Relaxed structures: Au2ZnSnSeTe3

In Au2ZnSnSeTe3, every Au atom was replaced by Li, Na, K or Cu. Each began in the structure of Au2ZnSnSeTe3, and the atoms and the lattice relaxed within its symmetry.

Au2ZnSnSeTe3 (Cm), relaxed in r2SCAN (our DFT code):
{"group": "Cm", "cell": {"a": 8.74, "b": 8.785, "c": 7.645, "beta": 124.73}, "sites": [["Au", "4b", 0.0032, 0.2433, 0.0013], ["Se", "2a", 0.3652, 0.5, 0.7575], ["Sn", "2a", 0.4915, 0.5, 0.5156], ["Te", "2a", 0.3857, 0, 0.7637], ["Te", "4b", 0.379, 0.2389, 0.2569], ["Zn", "2a", 0.0174, 0.5, 0.5194]]}

Au2ZnSnSeTe3 (Cm), relaxed in vdW-DF2 (VASP):
{"group": "Cm", "cell": {"a": 9.144, "b": 9.209, "c": 8.004, "beta": 124.75}, "sites": [["Au", "4b", 0.0076, 0.2455, 0.0018], ["Se", "2a", 0.3603, 0.5, 0.7585], ["Sn", "2a", 0.4888, 0.5, 0.5169], ["Te", "2a", 0.3849, 0, 0.7627], ["Te", "4b", 0.3802, 0.238, 0.2564], ["Zn", "2a", 0.0145, 0.5, 0.5181]]}

Au2ZnSnSeTe3 (Cm), relaxed in HISS (our DFT code):
{"group": "Cm", "cell": {"a": 8.674, "b": 8.738, "c": 7.619, "beta": 124.54}, "sites": [["Au", "4b", 0.4995, 0.2573, 0.0012], ["Se", "2a", 0.3696, 0.5, 0.7525], ["Sn", "2a", 0.4948, 0.5, 0.5145], ["Te", "2a", 0.3842, 0, 0.7626], ["Te", "4b", 0.3786, 0.2417, 0.2606], ["Zn", "2a", 0.0195, 0.5, 0.5195]]}

Li2ZnSnSeTe3 (Cm), relaxed in PBEsol (our DFT code):
{"group": "Cm", "cell": {"a": 8.423, "b": 8.611, "c": 7.555, "beta": 123.5}, "sites": [["Li", "4b", 0.4964, 0.2716, 0.9935], ["Se", "2a", 0.3662, 0.5, 0.7516], ["Sn", "2a", 0.4974, 0.5, 0.5131], ["Te", "2a", 0.3926, 0, 0.7794], ["Te", "4b", 0.3797, 0.2387, 0.2596], ["Zn", "2a", 0.0157, 0.5, 0.5223]]}

Li2ZnSnSeTe3 (Cm), relaxed in vdW-DF2 (VASP):
{"group": "Cm", "cell": {"a": 8.851, "b": 9.002, "c": 7.794, "beta": 124.3}, "sites": [["Li", "4b", 0.4959, 0.2705, 0.9936], ["Se", "2a", 0.3719, 0.5, 0.7592], ["Sn", "2a", 0.4978, 0.5, 0.5146], ["Te", "2a", 0.3939, 0, 0.783], ["Te", "4b", 0.3765, 0.2408, 0.2538], ["Zn", "2a", 0.0159, 0.5, 0.521]]}

Li2ZnSnSeTe3 (Cm), relaxed in HSE06 (our DFT code):
{"group": "Cm", "cell": {"a": 8.501, "b": 8.675, "c": 7.645, "beta": 123.47}, "sites": [["Li", "4b", 0.4957, 0.2705, 0.9941], ["Se", "2a", 0.3694, 0.5, 0.7499], ["Sn", "2a", 0.4981, 0.5, 0.514], ["Te", "2a", 0.3883, 0, 0.7747], ["Te", "4b", 0.3801, 0.2423, 0.2622], ["Zn", "2a", 0.0168, 0.5, 0.5213]]}

Li2ZnSnSeTe3 (Cm), relaxed in HISS (our DFT code):
{"group": "Cm", "cell": {"a": 8.45, "b": 8.624, "c": 7.632, "beta": 123.34}, "sites": [["Li", "4b", 0.4956, 0.2708, 0.9941], ["Se", "2a", 0.3686, 0.5, 0.7477], ["Sn", "2a", 0.4983, 0.5, 0.5143], ["Te", "2a", 0.3873, 0, 0.7728], ["Te", "4b", 0.381, 0.2426, 0.2643], ["Zn", "2a", 0.0168, 0.5, 0.5211]]}

Na2ZnSnSeTe3 (Cm), relaxed in r2SCAN (our DFT code):
{"group": "Cm", "cell": {"a": 8.523, "b": 8.747, "c": 8.347, "beta": 119.2}, "sites": [["Na", "4b", 0.4953, 0.2725, 0.0044], ["Se", "2a", 0.1545, 0, 0.2828], ["Sn", "2a", 0.0067, 0, 0.4878], ["Te", "2a", 0.1354, 0.5, 0.2598], ["Te", "4b", 0.1007, 0.2592, 0.7043], ["Zn", "2a", 0.4872, 0, 0.4796]]}

Na2ZnSnSeTe3 (Cm), relaxed in PBEsol (our DFT code):
{"group": "Cm", "cell": {"a": 8.438, "b": 8.676, "c": 8.329, "beta": 118.8}, "sites": [["Na", "4b", 0.4946, 0.2723, 0.0044], ["Se", "2a", 0.1562, 0, 0.2824], ["Sn", "2a", 0.0075, 0, 0.4889], ["Te", "2a", 0.1353, 0.5, 0.2606], ["Te", "4b", 0.1003, 0.2615, 0.704], ["Zn", "2a", 0.4869, 0, 0.4786]]}

Na2ZnSnSeTe3 (Cm), relaxed in vdW-DF2 (VASP):
{"group": "Cm", "cell": {"a": 8.891, "b": 9.114, "c": 8.55, "beta": 121.05}, "sites": [["Na", "4b", 0.4963, 0.2717, 0.9953], ["Se", "2a", 0.3558, 0.5, 0.7247], ["Sn", "2a", 0.4975, 0.5, 0.5129], ["Te", "2a", 0.3767, 0, 0.7491], ["Te", "4b", 0.3929, 0.2411, 0.2876], ["Zn", "2a", 0.0158, 0.5, 0.5201]]}

Na2ZnSnSeTe3 (Cm), relaxed in HSE06 (our DFT code):
{"group": "Cm", "cell": {"a": 8.554, "b": 8.777, "c": 8.417, "beta": 119.82}, "sites": [["Na", "4b", 0.4994, 0.2708, 0.9963], ["Se", "2a", 0.3517, 0.5, 0.7168], ["Sn", "2a", 0.4959, 0.5, 0.5126], ["Te", "2a", 0.367, 0, 0.7381], ["Te", "4b", 0.3975, 0.243, 0.2965], ["Zn", "2a", 0.0159, 0.5, 0.5196]]}

Na2ZnSnSeTe3 (Cm), relaxed in HISS (our DFT code):
{"group": "Cm", "cell": {"a": 8.495, "b": 8.716, "c": 8.406, "beta": 119.65}, "sites": [["Na", "4b", 0.0008, 0.2288, 0.0038], ["Se", "2a", 0.1489, 0, 0.2849], ["Sn", "2a", 0.0039, 0, 0.4871], ["Te", "2a", 0.1337, 0.5, 0.2634], ["Te", "4b", 0.1018, 0.2568, 0.7019], ["Zn", "2a", 0.484, 0, 0.4806]]}

K2ZnSnSeTe3 (Cm), relaxed in PBEsol (our DFT code):
{"group": "Cm", "cell": {"a": 8.337, "b": 8.684, "c": 7.852, "beta": 105.06}, "sites": [["K", "4b", 0.4187, 0.253, 0.0453], ["Se", "2a", 0.2204, 0, 0.2652], ["Sn", "2a", 0.0358, 0, 0.4862], ["Te", "2a", 0.2167, 0.5, 0.2555], ["Te", "4b", 0.0801, 0.2653, 0.6832], ["Zn", "2a", 0.0054, 0.5, 0.4634]]}

K2ZnSnSeTe3 (Cm), relaxed in vdW-DF2 (VASP):
{"group": "Cm", "cell": {"a": 8.689, "b": 9.141, "c": 8.068, "beta": 105.3}, "sites": [["K", "4b", 0.4192, 0.2528, 0.0483], ["Se", "2a", 0.2192, 0, 0.2595], ["Sn", "2a", 0.035, 0, 0.4851], ["Te", "2a", 0.2152, 0.5, 0.2469], ["Te", "4b", 0.0805, 0.2641, 0.6873], ["Zn", "2a", 0.0069, 0.5, 0.4647]]}

K2ZnSnSeTe3 (Cm), relaxed in HSE06 (our DFT code):
{"group": "Cm", "cell": {"a": 8.438, "b": 8.789, "c": 7.984, "beta": 105.24}, "sites": [["K", "4b", 0.4188, 0.2539, 0.0425], ["Se", "2a", 0.2197, 0, 0.2709], ["Sn", "2a", 0.0348, 0, 0.4835], ["Te", "2a", 0.2188, 0.5, 0.2587], ["Te", "4b", 0.0789, 0.2592, 0.6804], ["Zn", "2a", 0.007, 0.5, 0.4684]]}

K2ZnSnSeTe3 (Cm), relaxed in HISS (our DFT code):
{"group": "Cm", "cell": {"a": 8.388, "b": 8.729, "c": 7.973, "beta": 105.2}, "sites": [["K", "4b", 0.4185, 0.2537, 0.0416], ["Se", "2a", 0.2202, 0, 0.2729], ["Sn", "2a", 0.0348, 0, 0.4832], ["Te", "2a", 0.2193, 0.5, 0.2604], ["Te", "4b", 0.0784, 0.259, 0.6795], ["Zn", "2a", 0.0075, 0.5, 0.4689]]}

Cu2ZnSnSeTe3 (Cm), relaxed in vdW-DF2 (VASP):
{"group": "Cm", "cell": {"a": 8.891, "b": 8.925, "c": 7.677, "beta": 125.3}, "sites": [["Cu", "4b", 0.4992, 0.2623, 0], ["Se", "2a", 0.3768, 0.5, 0.7779], ["Sn", "2a", 0.4954, 0.5, 0.5159], ["Te", "2a", 0.4, 0, 0.786], ["Te", "4b", 0.3679, 0.2381, 0.2366], ["Zn", "2a", 0.0179, 0.5, 0.5197]]}

Cu2ZnSnSeTe3 (Cm), relaxed in HSE06 (our DFT code):
{"group": "Cm", "cell": {"a": 8.504, "b": 8.571, "c": 7.377, "beta": 124.97}, "sites": [["Cu", "4b", 0.4981, 0.2634, 0.9987], ["Se", "2a", 0.3782, 0.5, 0.7716], ["Sn", "2a", 0.4964, 0.5, 0.5152], ["Te", "2a", 0.3957, 0, 0.7845], ["Te", "4b", 0.3696, 0.2411, 0.2418], ["Zn", "2a", 0.0187, 0.5, 0.5204]]}

Cu2ZnSnSeTe3 (Cm), relaxed in HISS (our DFT code):
{"group": "Cm", "cell": {"a": 8.454, "b": 8.527, "c": 7.349, "beta": 124.88}, "sites": [["Cu", "4b", 0.4979, 0.2636, 0.9986], ["Se", "2a", 0.3776, 0.5, 0.769], ["Sn", "2a", 0.4966, 0.5, 0.5153], ["Te", "2a", 0.3944, 0, 0.7825], ["Te", "4b", 0.3706, 0.2416, 0.2442], ["Zn", "2a", 0.0186, 0.5, 0.5202]]}
